Relaxed structures: PdSi

In PdSi, one Si atom in 16 was replaced by Al or Sb. All runs used one cell of 32 atoms, in which the atoms and the lattice relaxed.

Al substituting for Si in PdSi (Pnma), 1 in 16, relaxed in PBEsol:
32
Lattice="-5.5745 0 -6.1107 5.579 0 -6.1148 5.5767 -6.837 -0.002" pbc="T T T"
Pd -0.034 -0.855 -11.063
Pd 2.774 -4.249 -10.339
Si 6.599 -5.982 -9.644
Si 0.973 -2.566 -9.594
Si 4.585 -4.291 -8.712
Si -0.992 -0.837 -8.71
Pd 2.798 -5.982 -8.033
Pd 8.411 -5.982 -8.026
Pd 2.818 -2.574 -7.991
Pd 5.652 -5.982 -7.304
Pd 0.031 -2.562 -7.275
Pd 5.608 -2.565 -7.277
Si 1.797 -4.284 -6.553
Si 7.388 -4.278 -6.565
Si -3.78 -0.843 -6.551
Si 1.812 -0.85 -6.563
Si 9.357 -5.982 -5.663
Si 3.786 -2.586 -5.676
Si -1.791 -2.542 -5.674
Al 3.774 -5.982 -5.64
Pd -0.037 -4.272 -4.95
Pd 5.577 -4.256 -4.951
Pd 0 -0.871 -4.949
Pd 2.735 -4.202 -4.194
Pd -2.842 -0.926 -4.192
Pd 2.771 -0.879 -4.227
Si 6.563 -5.982 -3.531
Si 0.971 -2.562 -3.482
Si 4.584 -4.266 -2.628
Si -0.993 -0.862 -2.626
Pd 2.816 -2.554 -1.879
Pd 5.588 -5.982 -1.178

Sb substituting for Si in PdSi (Pnma), 1 in 16, relaxed in PBEsol:
32
Lattice="-5.6174 0 -6.1169 5.629 0 -6.1275 5.6232 -6.9108 -0.0053" pbc="T T T"
Pd -0.02 -0.861 -11.085
Pd 2.812 -4.331 -10.361
Si 6.667 -6.047 -9.671
Si 0.99 -2.58 -9.588
Si 4.637 -4.35 -8.753
Si -0.986 -0.833 -8.747
Pd 2.782 -6.047 -8.082
Pd 8.496 -6.047 -8.046
Pd 2.854 -2.65 -8
Pd 5.759 -6.047 -7.37
Pd 0.028 -2.563 -7.284
Pd 5.651 -2.621 -7.289
Si 1.742 -4.295 -6.608
Si 7.486 -4.304 -6.593
Si -3.881 -0.888 -6.602
Si 1.863 -0.879 -6.588
Si 9.441 -6.047 -5.686
Si -1.81 -2.617 -5.672
Si 3.814 -2.566 -5.677
Sb 3.82 -6.047 -5.626
Pd -0.025 -4.322 -4.963
Pd 5.669 -4.228 -4.936
Pd 0.046 -0.955 -4.93
Pd 2.737 -4.175 -4.162
Pd -2.886 -1.008 -4.157
Pd 2.806 -0.852 -4.239
Si 6.601 -6.047 -3.552
Si 0.984 -2.604 -3.466
Si 4.616 -4.287 -2.603
Si -1.008 -0.896 -2.598
Pd 2.849 -2.533 -1.878
Pd 5.626 -6.047 -1.185
